Relaxed structures from a DFT study of Mo on Dy's site in Dy2O3 (Ia-3)

They can include metastable forms and reference structures, such as a clean host or a free molecule. Learned potentials proposed many of the starting structures, and made any amorphous part.

A periodic cell (Dy63MoO96, atomic moments summing to 2.8 μB), relaxed in r2SCAN:
160
Lattice="-10.5989 -10.5989 0 -10.5989 0 -10.5989 0 -10.5989 -10.5989" pbc="T T T"
O -12.033 -11.934 -20.213
O -14.843 -14.389 -19.832
O -17.275 -16.946 -19.701
Dy -13.586 -15.89 -18.551
Dy -12.877 -10.61 -18.574
Dy -15.902 -13.249 -18.206
Dy -10.583 -7.966 -18.224
O -17.273 -14.852 -17.39
O -14.519 -11.643 -17.406
O -9.223 -9.555 -17.387
O -16.946 -19.702 -17.275
O -14.852 -17.39 -17.273
O -11.64 -12.097 -17.286
O -12.093 -9.229 -16.967
O -19.701 -17.276 -16.946
O -14.403 -14.524 -16.947
Dy -13.249 -18.207 -15.901
Dy -15.896 -15.896 -15.896
Dy -18.551 -13.587 -15.89
Dy -13.249 -12.906 -15.905
Dy -10.597 -10.596 -15.902
Dy -7.948 -8.294 -15.895
O -17.39 -17.273 -14.852
O -12.098 -14.528 -14.855
O -9.106 -11.971 -14.854
O -14.4 -9.229 -14.856
O -14.389 -19.833 -14.843
O -11.643 -17.406 -14.519
O -16.947 -14.403 -14.523
O -14.855 -12.098 -14.528
O -9.556 -9.104 -14.524
O -11.645 -6.8 -14.53
O -14.524 -16.947 -14.403
O -9.229 -14.856 -14.4
O -19.833 -14.844 -14.388
O -11.972 -11.643 -14.41
O -6.668 -9.554 -14.399
Dy -15.89 -18.552 -13.586
Dy -10.602 -13.25 -13.592
Dy -18.206 -15.902 -13.248
Dy -12.906 -15.904 -13.249
Dy -13.592 -10.602 -13.25
Dy -8.293 -10.6 -13.249
Dy -2.974 -10.617 -13.232
Dy -12.904 -5.302 -13.249
Dy -10.611 -18.574 -12.876
Dy -15.904 -13.25 -12.905
Dy -5.302 -13.249 -12.904
Dy -10.599 -7.949 -12.904
O -9.229 -16.967 -12.093
O -14.528 -14.856 -12.098
O -17.286 -11.64 -12.097
O -6.674 -11.642 -12.094
O -11.972 -9.557 -12.096
O -9.227 -6.344 -12.091
O -11.934 -20.213 -12.033
O -11.643 -14.41 -11.972
O -9.557 -12.097 -11.972
O -14.854 -9.107 -11.971
O -4.229 -9.105 -11.968
O -6.342 -6.798 -11.97
O -11.642 -3.811 -11.974
O -20.213 -12.034 -11.934
O -12.097 -17.286 -11.639
O -17.406 -14.519 -11.643
O -6.799 -14.53 -11.644
O -14.41 -11.972 -11.643
O -3.811 -11.975 -11.642
O -9.102 -9.227 -11.641
O -12.094 -6.674 -11.642
Dy -7.966 -18.224 -10.584
Dy -10.596 -15.903 -10.597
Dy -13.25 -13.593 -10.601
Dy -18.574 -12.877 -10.611
Dy -7.949 -12.905 -10.598
Dy -15.902 -10.598 -10.596
Dy -10.599 -10.6 -10.599
Dy -5.296 -10.6 -10.602
Dy -13.249 -8.293 -10.599
Dy -2.623 -8.321 -10.585
Dy -7.948 -7.606 -10.596
Dy -10.602 -5.296 -10.6
Dy -5.3 -5.301 -10.599
Dy -13.231 -2.974 -10.616
O -9.103 -14.524 -9.555
O -12.097 -11.972 -9.556
O -17.388 -9.223 -9.555
O -6.788 -9.226 -9.554
O -14.399 -6.668 -9.554
O -3.792 -6.679 -9.555
O -9.1 -3.912 -9.559
O -0.983 -9.165 -9.265
O -9.555 -17.388 -9.223
O -14.856 -14.401 -9.229
O -16.968 -12.093 -9.229
O -6.344 -12.091 -9.226
O -11.641 -9.101 -9.226
O -9.555 -6.788 -9.226
O -9.265 -0.984 -9.165
O -11.971 -14.854 -9.106
O -9.226 -11.641 -9.101
O -14.524 -9.556 -9.103
O -3.913 -9.559 -9.101
O -6.67 -6.343 -9.1
O -11.969 -4.23 -9.104
Dy -10.599 -13.249 -8.293
Dy -15.896 -7.949 -8.294
Dy -5.294 -7.949 -8.292
Dy -10.585 -2.624 -8.321
Dy -18.224 -10.583 -7.966
Dy -8.294 -15.896 -7.948
Dy -12.905 -10.598 -7.949
Dy -7.606 -10.596 -7.948
Dy -8.292 -5.294 -7.948
Dy -2.992 -5.297 -7.949
Dy -10.596 -7.948 -7.606
Dy -5.308 -2.647 -7.611
O -14.53 -11.644 -6.799
O -9.226 -9.555 -6.788
O -1.366 -6.354 -6.809
O -11.97 -6.343 -6.798
O -6.674 -4.251 -6.794
O -9.554 -14.399 -6.668
O -11.642 -12.094 -6.674
O -6.343 -9.1 -6.67
O -4.252 -6.795 -6.674
O -9.555 -3.793 -6.678
O -6.809 -1.366 -6.354
O -6.798 -11.97 -6.342
O -12.091 -9.227 -6.344
O -9.1 -6.67 -6.343
O -3.808 -3.925 -6.346
Dy -13.249 -12.904 -5.303
Dy -10.6 -10.602 -5.296
Dy -5.3 -10.6 -5.299
Dy -7.948 -8.292 -5.293
Dy -2.647 -7.612 -5.308
Dy -10.599 -5.301 -5.3
Dy -5.302 -5.301 -5.301
Dy 0 -5.301 -5.299
Dy -7.95 -2.992 -5.296
Dy -5.3 -0.001 -5.3
O -6.795 -6.674 -4.251
O -1.497 -3.924 -4.253
O -9.104 -11.969 -4.229
O -9.558 -9.101 -3.912
O -6.346 -3.808 -3.924
O -4.253 -1.497 -3.923
O -11.974 -11.642 -3.812
O -6.679 -9.555 -3.792
O -3.925 -6.346 -3.808
Dy -10.617 -13.232 -2.974
Dy -5.296 -7.95 -2.991
Dy -8.321 -10.586 -2.623
Dy -7.612 -5.308 -2.647
O -3.923 -4.253 -1.496
O -6.354 -6.809 -1.366
O -9.165 -9.265 -0.984
Dy -5.3 -5.3 0
Mo 0 -0.001 0

A periodic cell (Dy63MoO96, charge +2, atomic moments summing to 1 μB), relaxed in r2SCAN:
160
Lattice="-10.5989 -10.5989 0 -10.5989 0 -10.5989 0 -10.5989 -10.5989" pbc="T T T"
O -11.93 -11.855 -20.356
O -14.843 -14.387 -19.836
O -17.285 -16.951 -19.707
Dy -13.588 -15.887 -18.547
Dy -12.888 -10.621 -18.545
Dy -15.906 -13.25 -18.208
Dy -10.555 -7.944 -18.202
O -17.277 -14.85 -17.391
O -14.511 -11.637 -17.414
O -9.226 -9.566 -17.389
O -16.951 -19.708 -17.286
O -14.85 -17.391 -17.277
O -11.648 -12.095 -17.325
O -19.708 -17.286 -16.951
O -14.409 -14.524 -16.95
O -12.104 -9.23 -17.022
Dy -13.25 -18.208 -15.906
Dy -15.9 -15.9 -15.9
Dy -18.547 -13.588 -15.887
Dy -13.253 -12.915 -15.903
Dy -10.598 -10.602 -15.89
Dy -7.942 -8.294 -15.883
O -17.391 -17.277 -14.85
O -12.103 -14.536 -14.856
O -9.114 -11.97 -14.86
O -14.397 -9.23 -14.858
O -14.387 -19.836 -14.843
O -11.637 -17.415 -14.511
O -16.95 -14.41 -14.524
O -14.856 -12.103 -14.535
O -9.562 -9.108 -14.532
O -11.644 -6.798 -14.531
O -14.524 -16.95 -14.41
O -9.23 -14.858 -14.397
O -19.836 -14.843 -14.386
O -11.975 -11.648 -14.422
O -6.666 -9.554 -14.399
Dy -15.887 -18.548 -13.588
Dy -10.603 -13.251 -13.591
Dy -18.208 -15.906 -13.25
Dy -12.915 -15.903 -13.252
Dy -13.59 -10.603 -13.251
Dy -2.995 -10.643 -13.254
Dy -12.904 -5.314 -13.255
Dy -8.295 -10.6 -13.246
Dy -10.621 -18.545 -12.888
Dy -15.903 -13.253 -12.915
Dy -5.314 -13.256 -12.904
Dy -10.598 -7.952 -12.903
O -9.23 -17.022 -12.104
O -14.536 -14.856 -12.103
O -17.325 -11.648 -12.096
O -6.666 -11.635 -12.09
O -11.973 -9.555 -12.097
O -9.228 -6.338 -12.083
O -11.648 -14.422 -11.976
O -9.555 -12.098 -11.973
O -14.859 -9.115 -11.97
O -4.176 -9.094 -11.968
O -6.339 -6.8 -11.967
O -11.632 -3.809 -11.971
O -11.855 -20.356 -11.93
O -20.355 -11.93 -11.855
O -12.095 -17.325 -11.648
O -17.415 -14.511 -11.636
O -6.798 -14.532 -11.643
O -14.422 -11.976 -11.648
O -3.809 -11.971 -11.632
O -9.099 -9.225 -11.643
O -12.09 -6.666 -11.636
Dy -7.944 -18.202 -10.555
Dy -10.602 -15.89 -10.598
Dy -13.251 -13.591 -10.602
Dy -18.545 -12.888 -10.621
Dy -7.951 -12.903 -10.597
Dy -15.89 -10.598 -10.602
Dy -10.598 -10.599 -10.598
Dy -5.308 -10.599 -10.595
Dy -13.246 -8.295 -10.6
Dy -2.653 -8.31 -10.577
Dy -7.946 -7.607 -10.595
Dy -10.595 -5.308 -10.599
Dy -5.3 -5.299 -10.598
Dy -13.254 -2.995 -10.642
O -9.107 -14.532 -9.562
O -12.098 -11.973 -9.554
O -17.389 -9.226 -9.566
O -14.399 -6.666 -9.554
O -3.783 -6.687 -9.561
O -6.775 -9.222 -9.549
O -9.102 -3.873 -9.55
O -0.842 -9.267 -9.343
O -9.343 -0.842 -9.268
O -9.566 -17.389 -9.226
O -14.858 -14.397 -9.23
O -17.022 -12.104 -9.23
O -6.338 -12.083 -9.228
O -11.643 -9.1 -9.224
O -9.55 -6.775 -9.222
O -11.97 -14.86 -9.115
O -9.224 -11.644 -9.099
O -14.532 -9.563 -9.107
O -3.873 -9.55 -9.102
O -6.662 -6.342 -9.094
O -11.968 -4.176 -9.094
Dy -10.6 -13.246 -8.294
Dy -15.884 -7.942 -8.294
Dy -5.295 -7.945 -8.283
Dy -10.577 -2.653 -8.31
Dy -12.903 -10.598 -7.952
Dy -8.294 -15.884 -7.942
Dy -18.203 -10.555 -7.944
Dy -7.607 -10.595 -7.946
Dy -8.283 -5.295 -7.945
Dy -2.989 -5.292 -7.947
Dy -10.595 -7.946 -7.607
Dy -5.311 -2.65 -7.61
O -14.532 -11.644 -6.798
O -9.222 -9.55 -6.775
O -1.361 -6.354 -6.81
O -11.967 -6.339 -6.8
O -6.674 -4.247 -6.788
O -9.554 -14.399 -6.665
O -11.635 -12.09 -6.666
O -6.341 -9.095 -6.662
O -4.247 -6.788 -6.674
O -9.561 -3.783 -6.686
O -6.811 -1.361 -6.355
O -6.8 -11.967 -6.339
O -12.083 -9.228 -6.338
O -9.095 -6.662 -6.341
O -3.806 -3.92 -6.348
Dy -13.256 -12.904 -5.314
Dy -10.599 -10.595 -5.308
Dy -5.299 -10.599 -5.298
Dy -7.945 -8.283 -5.294
Dy -2.65 -7.61 -5.311
Dy -10.598 -5.3 -5.298
Dy -5.298 -5.298 -5.298
Dy 0 -5.299 -5.298
Dy -7.947 -2.989 -5.292
Dy -5.299 0 -5.299
O -9.094 -11.968 -4.176
O -6.788 -6.674 -4.247
O -1.49 -3.912 -4.247
O -9.55 -9.102 -3.873
O -6.347 -3.806 -3.92
O -4.247 -1.49 -3.912
O -11.971 -11.631 -3.809
O -6.686 -9.56 -3.783
O -3.92 -6.347 -3.806
Dy -10.642 -13.254 -2.995
Dy -5.291 -7.947 -2.989
Dy -8.31 -10.577 -2.653
Dy -7.609 -5.311 -2.65
O -3.912 -4.247 -1.49
O -6.354 -6.811 -1.361
O -9.267 -9.343 -0.842
Dy -5.299 -5.299 0.001
Mo 0 0 0

A periodic cell (Dy31MoO48, charge +3), relaxed in HSE06:
80
Lattice="0 0 -10.5989 0 10.5989 0 10.5989 0 0" pbc="T T T"
Dy 7.938 2.287 -10.575
Dy 2.669 3.007 -10.537
O 9.304 9.378 -9.857
O 3.832 1.379 -9.567
O 6.83 3.913 -9.571
O 1.492 6.737 -9.563
O 9.855 1.294 -9.382
O 1.218 9.854 -9.307
O 1.033 3.833 -9.222
O 6.349 6.82 -9.249
O 4.159 9.101 -9.238
O 6.737 1.038 -9.107
O 3.922 4.251 -9.099
O 9.233 6.438 -9.104
Dy 5.323 2.664 -8.284
Dy 0.025 7.94 -8.314
Dy 3.006 0.064 -7.931
Dy 2.316 5.325 -7.936
Dy 7.613 5.322 -7.947
Dy 8.31 10.572 -7.943
Dy 0.063 2.67 -7.593
Dy 5.275 7.944 -7.618
O 1.378 1.034 -6.768
O 9.245 4.248 -6.822
O 3.915 6.357 -6.787
O 6.684 9.567 -6.834
O 4.25 1.502 -6.678
O 6.356 3.814 -6.685
O 1.03 6.831 -6.688
O 9.559 9.104 -6.74
O 9.1 1.364 -6.441
O 6.783 6.682 -6.36
O 3.778 9.246 -6.353
O 1.501 3.923 -6.35
Dy 5.298 0 -5.302
Dy 10.597 0 -5.302
Dy 2.663 2.317 -5.277
Dy 7.943 2.983 -5.325
Dy 5.298 5.299 -5.302
Dy 10.598 5.299 -5.302
Dy 2.653 7.615 -5.279
Dy 7.933 8.281 -5.327
O 6.818 1.352 -4.251
O 9.095 6.676 -4.254
O 3.813 3.916 -4.244
O 1.496 9.235 -4.163
O 1.037 1.494 -3.863
O 9.567 3.767 -3.916
O 4.24 6.784 -3.919
O 6.346 9.096 -3.926
O 3.912 1.031 -3.77
O 6.681 4.241 -3.817
O 1.351 6.35 -3.782
O 9.219 9.564 -3.836
Dy 5.322 2.654 -2.986
Dy 10.534 7.929 -3.009
Dy 2.287 0.025 -2.662
Dy 2.982 5.276 -2.657
Dy 8.28 5.274 -2.667
Dy 7.59 10.534 -2.672
Dy 10.571 2.66 -2.291
Dy 5.273 7.934 -2.319
O 1.363 4.159 -1.5
O 6.674 6.347 -1.505
O 3.86 9.56 -1.496
O 6.438 1.498 -1.367
O 4.248 3.779 -1.355
O 9.563 6.765 -1.382
O 9.379 0.741 -1.296
O 0.745 9.305 -1.222
O 9.103 3.86 -1.041
O 3.766 6.685 -1.034
O 6.764 9.219 -1.037
O 1.292 1.219 -0.744
Dy 7.928 7.592 -0.067
Dy 5.299 -0.001 -0.003
Mo 10.597 0.001 -0.002
Dy 5.298 5.3 -0.002
Dy 10.598 5.299 -0.003
Dy 2.657 8.31 -0.029

A periodic cell (Dy31MoO48, charge +2, net moment 1 μB), relaxed in HSE06:
80
Lattice="0 0 -10.5989 0 10.5989 0 10.5989 0 0" pbc="T T T"
Dy 7.956 2.277 -10.575
Dy 2.651 2.991 -10.552
O 9.275 9.354 -9.78
O 3.827 1.376 -9.566
O 6.826 3.916 -9.565
O 1.496 6.721 -9.565
O 9.776 1.322 -9.357
O 1.243 9.777 -9.279
O 1.034 3.827 -9.225
O 6.351 6.821 -9.246
O 4.176 9.101 -9.237
O 6.721 1.036 -9.104
O 3.92 4.249 -9.102
O 9.234 6.422 -9.104
Dy 5.318 2.66 -8.289
Dy 0.025 7.957 -8.325
Dy 7.614 5.319 -7.95
Dy 8.321 10.572 -7.96
Dy 2.99 0.049 -7.949
Dy 2.311 5.319 -7.941
Dy 0.048 2.652 -7.61
Dy 5.278 7.947 -7.617
O 1.375 1.035 -6.774
O 9.243 4.246 -6.823
O 3.917 6.354 -6.79
O 6.681 9.562 -6.83
O 4.248 1.5 -6.68
O 6.352 3.811 -6.683
O 1.035 6.827 -6.685
O 9.561 9.101 -6.724
O 9.101 1.364 -6.424
O 1.499 3.921 -6.352
O 6.787 6.68 -6.356
O 3.777 9.244 -6.355
Dy 5.298 0 -5.302
Dy 10.598 -0.001 -5.302
Dy 2.659 2.312 -5.282
Dy 7.946 2.984 -5.323
Dy 5.298 5.299 -5.302
Dy 10.598 5.299 -5.302
Dy 2.65 7.614 -5.282
Dy 7.938 8.286 -5.322
O 9.098 6.677 -4.252
O 6.82 1.355 -4.249
O 3.81 3.918 -4.247
O 1.496 9.235 -4.179
O 1.035 1.497 -3.88
O 9.561 3.771 -3.919
O 4.244 6.788 -3.921
O 6.348 9.099 -3.924
O 3.915 1.036 -3.774
O 6.679 4.245 -3.814
O 1.354 6.352 -3.78
O 9.221 9.564 -3.83
Dy 5.318 2.651 -2.987
Dy 10.548 7.946 -2.994
Dy 2.983 5.279 -2.654
Dy 8.285 5.279 -2.662
Dy 7.606 10.549 -2.655
Dy 2.276 0.026 -2.644
Dy 10.572 2.641 -2.279
Dy 5.278 7.939 -2.315
O 1.363 4.177 -1.5
O 6.676 6.349 -1.502
O 3.876 9.562 -1.5
O 6.421 1.497 -1.366
O 4.245 3.778 -1.357
O 9.563 6.771 -1.379
O 9.354 0.821 -1.325
O 0.821 9.275 -1.247
O 9.1 3.877 -1.039
O 3.77 6.682 -1.039
O 6.77 9.222 -1.037
O 1.321 1.244 -0.824
Dy 7.945 7.607 -0.052
Dy 5.298 0 -0.003
Mo 10.598 0 -0.002
Dy 5.298 5.299 -0.002
Dy 10.597 5.299 -0.002
Dy 2.64 8.322 -0.029

A periodic cell (Dy31MoO48, charge +1, net moment 2 μB), relaxed in HSE06:
80
Lattice="0 0 -10.5989 0 10.5989 0 10.5989 0 0" pbc="T T T"
Dy 7.967 2.278 -10.566
Dy 2.64 2.983 -10.566
O 9.234 9.341 -9.739
O 3.819 1.377 -9.561
O 6.817 3.926 -9.557
O 1.497 6.709 -9.567
O 9.678 1.394 -9.301
O 1.28 9.732 -9.262
O 1.039 3.826 -9.224
O 6.353 6.822 -9.244
O 4.196 9.106 -9.237
O 6.697 1.035 -9.099
O 3.92 4.249 -9.101
O 9.236 6.412 -9.103
Dy 5.315 2.657 -8.29
Dy 0.029 7.98 -8.339
Dy 2.981 0.034 -7.958
Dy 7.615 5.317 -7.953
Dy 8.329 10.592 -7.971
Dy 2.306 5.319 -7.947
Dy 0.022 2.64 -7.622
Dy 5.28 7.953 -7.619
O 1.373 1.04 -6.778
O 9.238 4.25 -6.817
O 3.921 6.35 -6.794
O 6.677 9.559 -6.826
O 4.245 1.502 -6.678
O 6.351 3.81 -6.678
O 1.034 6.825 -6.687
O 9.563 9.102 -6.721
O 9.1 1.366 -6.388
O 1.501 3.924 -6.35
O 6.789 6.679 -6.356
O 3.78 9.241 -6.356
Dy -0.001 -0.001 -5.303
Dy 5.298 0 -5.303
Dy 2.65 2.306 -5.28
Dy 7.95 2.985 -5.315
Dy -0.001 5.298 -5.302
Dy 5.299 5.3 -5.301
Dy 2.646 7.614 -5.291
Dy 7.945 8.291 -5.322
O 9.096 6.673 -4.255
O 6.817 1.358 -4.247
O 3.808 3.92 -4.25
O 1.497 9.233 -4.215
O 1.032 1.495 -3.883
O 9.561 3.772 -3.915
O 4.244 6.789 -3.926
O 6.351 9.097 -3.927
O 3.92 1.038 -3.779
O 6.675 4.247 -3.809
O 1.359 6.349 -3.786
O 9.224 9.559 -3.826
Dy 5.314 2.644 -2.984
Dy 10.573 7.958 -2.982
Dy 2.982 5.279 -2.651
Dy 8.289 5.282 -2.658
Dy 2.269 0.008 -2.632
Dy 7.615 10.563 -2.645
Dy 10.569 2.619 -2.264
Dy 5.284 7.94 -2.316
O 1.36 4.187 -1.5
O 6.675 6.348 -1.502
O 3.9 9.562 -1.506
O 6.402 1.493 -1.367
O 4.244 3.778 -1.359
O 9.558 6.771 -1.38
O 9.315 0.867 -1.343
O 0.92 9.203 -1.304
O 9.098 3.89 -1.038
O 3.778 6.673 -1.048
O 6.776 9.222 -1.041
O 1.361 1.256 -0.863
Dy 5.297 0.001 -0.003
Mo 10.598 0 -0.003
Dy 5.298 5.299 -0.002
Dy 10.597 5.298 -0.002
Dy 7.957 7.615 -0.04
Dy 2.63 8.321 -0.036

A periodic cell (Dy31MoO48, net moment 3 μB), relaxed in HSE06:
80
Lattice="0 0 -10.5989 0 10.5989 0 10.5989 0 0" pbc="T T T"
Dy 7.979 2.268 -10.587
Dy 2.631 2.974 -10.584
O 3.817 1.375 -9.559
O 6.814 3.922 -9.559
O 1.5 6.691 -9.565
O 9.175 9.276 -9.641
O 9.636 1.424 -9.278
O 1.041 3.817 -9.226
O 6.349 6.813 -9.239
O 4.225 9.103 -9.234
O 1.322 9.637 -9.177
O 6.69 1.036 -9.1
O 3.925 4.252 -9.1
O 9.231 6.37 -9.107
Dy 5.31 2.651 -8.296
Dy 0.014 7.981 -8.333
Dy 2.973 0.016 -7.969
Dy 2.304 5.311 -7.95
Dy 7.612 5.31 -7.958
Dy 8.329 10.581 -7.984
Dy 0.015 2.632 -7.627
Dy 5.29 7.956 -7.616
O 1.374 1.042 -6.783
O 9.235 4.247 -6.816
O 3.924 6.35 -6.797
O 6.675 9.558 -6.816
O 4.252 1.501 -6.675
O 6.349 3.804 -6.676
O 1.041 6.814 -6.679
O 9.564 9.099 -6.693
O 9.102 1.367 -6.375
O 6.792 6.673 -6.351
O 3.784 9.236 -6.354
O 1.501 3.926 -6.349
Dy 10.597 0.001 -5.301
Dy 2.65 2.305 -5.291
Dy 7.955 2.985 -5.309
Dy 5.297 5.298 -5.303
Dy 10.597 5.3 -5.303
Dy 2.642 7.613 -5.291
Dy 7.947 8.293 -5.316
Dy 5.297 10.597 -5.301
O 6.811 1.362 -4.251
O 3.803 3.925 -4.251
O 9.094 6.673 -4.253
O 1.493 9.232 -4.231
O 1.035 1.501 -3.911
O 9.557 3.785 -3.925
O 4.249 6.793 -3.929
O 6.347 9.095 -3.928
O 3.921 1.042 -3.787
O 6.672 4.25 -3.808
O 1.361 6.35 -3.789
O 9.222 9.555 -3.819
Dy 5.309 2.643 -2.988
Dy 10.584 7.966 -2.977
Dy 8.292 5.285 -2.652
Dy 2.267 0.014 -2.621
Dy 2.984 5.292 -2.645
Dy 7.624 10.584 -2.635
Dy 10.58 2.617 -2.271
Dy 5.284 7.948 -2.308
O 1.366 4.226 -1.498
O 6.672 6.348 -1.506
O 3.907 9.565 -1.502
O 9.275 0.96 -1.426
O 6.369 1.494 -1.369
O 4.246 3.785 -1.365
O 9.554 6.782 -1.378
O 0.959 9.175 -1.325
O 1.423 1.323 -0.964
O 9.098 3.908 -1.036
O 3.784 6.676 -1.043
O 6.781 9.223 -1.046
Mo -0.001 0 -0.002
Dy 0 5.3 -0.004
Dy 5.299 5.298 -0.003
Dy 7.965 7.624 -0.017
Dy 2.616 8.33 -0.02
Dy 5.299 10.598 -0.002

A periodic cell (Dy31MoO48, charge -1, net moment 2 μB), relaxed in HSE06:
80
Lattice="0 0 -10.5989 0 10.5989 0 10.5989 0 0" pbc="T T T"
Mo 0.085 0.086 -10.515
Dy 2.572 2.925 -10.547
O 3.865 1.38 -9.585
O 6.802 3.93 -9.558
O 1.497 6.676 -9.571
O 9.172 9.276 -9.589
O 9.525 1.473 -9.251
O 1.015 3.866 -9.222
O 6.346 6.817 -9.239
O 4.235 9.113 -9.241
O 6.675 1.03 -9.102
O 3.918 4.25 -9.091
O 9.219 6.363 -9.113
O 1.349 9.526 -9.128
Dy 5.307 2.647 -8.302
Dy 0.002 7.971 -8.319
Dy 2.924 0.053 -8.028
Dy 2.299 5.308 -7.954
Dy 7.615 5.304 -7.958
Dy 8.318 10.584 -7.986
Dy 0.053 2.573 -7.676
Dy 5.28 7.966 -7.619
O 9.244 4.236 -6.829
O 3.925 6.352 -6.799
O 6.668 9.553 -6.811
O 1.379 1.016 -6.735
O 4.249 1.51 -6.682
O 6.351 3.802 -6.675
O 1.042 6.802 -6.671
O 9.553 9.09 -6.673
O 9.112 1.36 -6.365
O 1.509 3.919 -6.352
O 3.771 9.245 -6.365
O 6.792 6.671 -6.349
Dy 5.289 0 -5.313
Dy 2.646 2.3 -5.293
Dy 7.966 2.982 -5.32
Dy 5.295 5.296 -5.305
Dy 10.598 5.288 -5.31
Dy 2.642 7.616 -5.298
Dy 7.946 8.29 -5.307
Dy 10.594 10.591 -5.295
O 6.816 1.362 -4.254
O 9.1 6.671 -4.255
O 3.801 3.926 -4.249
O 1.488 9.22 -4.238
O 1.029 1.498 -3.926
O 9.552 3.789 -3.932
O 4.251 6.793 -3.931
O 6.345 9.101 -3.93
O 3.929 1.043 -3.799
O 6.669 4.251 -3.808
O 1.361 6.347 -3.784
O 9.222 9.547 -3.805
Dy 5.302 2.643 -2.985
Dy 10.593 7.979 -2.955
Dy 8.289 5.294 -2.654
Dy 2.281 0.003 -2.63
Dy 2.981 5.281 -2.635
Dy 7.645 10.594 -2.622
Dy 10.583 2.615 -2.282
Dy 5.293 7.947 -2.311
O 1.36 4.236 -1.488
O 6.67 6.345 -1.5
O 3.927 9.554 -1.511
O 9.275 1.012 -1.428
O 6.362 1.489 -1.381
O 4.235 3.773 -1.356
O 9.546 6.796 -1.378
O 1.011 9.173 -1.325
O 1.472 1.35 -1.075
O 6.795 9.223 -1.054
O 9.089 3.928 -1.047
O 3.788 6.668 -1.048
Dy 7.97 2.281 0.001
Dy 5.287 5.29 -0.002
Dy 10.591 5.306 -0.006
Dy 7.978 7.646 -0.007
Dy 2.614 8.319 -0.017
Dy 5.306 10.595 -0.009

A periodic cell (Dy31MoO48, charge +3), relaxed in DD-RSH-CAM:
80
Lattice="0 0 -10.5989 0 10.5989 0 10.5989 0 0" pbc="T T T"
Dy 7.941 2.286 -10.575
Dy 2.667 3.004 -10.535
O 9.317 9.385 -9.866
O 3.837 1.38 -9.564
O 6.829 3.91 -9.569
O 1.49 6.739 -9.561
O 9.864 1.281 -9.388
O 1.212 9.863 -9.321
O 1.036 3.838 -9.22
O 6.353 6.818 -9.249
O 4.153 9.106 -9.237
O 6.739 1.04 -9.109
O 3.921 4.249 -9.101
O 9.233 6.443 -9.108
Dy 5.324 2.665 -8.281
Dy 0.024 7.943 -8.315
Dy 3.003 0.066 -7.933
Dy 2.319 5.326 -7.936
Dy 7.616 5.323 -7.948
Dy 8.311 10.572 -7.945
Dy 0.066 2.668 -7.596
Dy 5.274 7.945 -7.621
O 1.38 1.037 -6.762
O 9.245 4.245 -6.82
O 3.915 6.361 -6.783
O 6.686 9.566 -6.833
O 4.248 1.5 -6.678
O 6.36 3.818 -6.686
O 1.031 6.83 -6.69
O 9.557 9.106 -6.742
O 9.104 1.364 -6.447
O 1.499 3.923 -6.352
O 6.779 6.683 -6.364
O 3.78 9.246 -6.356
Dy 5.298 0 -5.302
Dy 10.598 0 -5.303
Dy 2.664 2.319 -5.275
Dy 7.944 2.981 -5.326
Dy 5.298 5.299 -5.302
Dy 10.598 5.299 -5.302
Dy 2.652 7.617 -5.279
Dy 7.932 8.279 -5.328
O 9.097 6.676 -4.251
O 6.817 1.352 -4.247
O 3.817 3.915 -4.24
O 1.492 9.234 -4.157
O 1.039 1.491 -3.86
O 9.565 3.768 -3.914
O 4.237 6.78 -3.918
O 6.348 9.098 -3.925
O 3.91 1.032 -3.771
O 6.682 4.238 -3.821
O 1.351 6.354 -3.783
O 9.217 9.561 -3.841
Dy 5.322 2.653 -2.984
Dy 10.531 7.931 -3.006
Dy 2.285 0.025 -2.66
Dy 2.98 5.275 -2.656
Dy 8.278 5.273 -2.668
Dy 7.593 10.531 -2.671
Dy 10.571 2.657 -2.29
Dy 5.272 7.933 -2.322
O 1.363 4.154 -1.496
O 6.675 6.349 -1.503
O 3.857 9.558 -1.494
O 6.443 1.494 -1.367
O 4.244 3.781 -1.354
O 9.56 6.76 -1.383
O 9.385 0.732 -1.283
O 0.736 9.319 -1.215
O 9.106 3.858 -1.043
O 3.767 6.687 -1.036
O 6.759 9.218 -1.04
O 1.278 1.212 -0.736
Dy 7.929 7.595 -0.07
Dy 5.299 0 -0.003
Mo 10.596 0.001 -0.001
Dy 5.298 5.3 -0.002
Dy 10.598 5.299 -0.003
Dy 2.655 8.311 -0.029
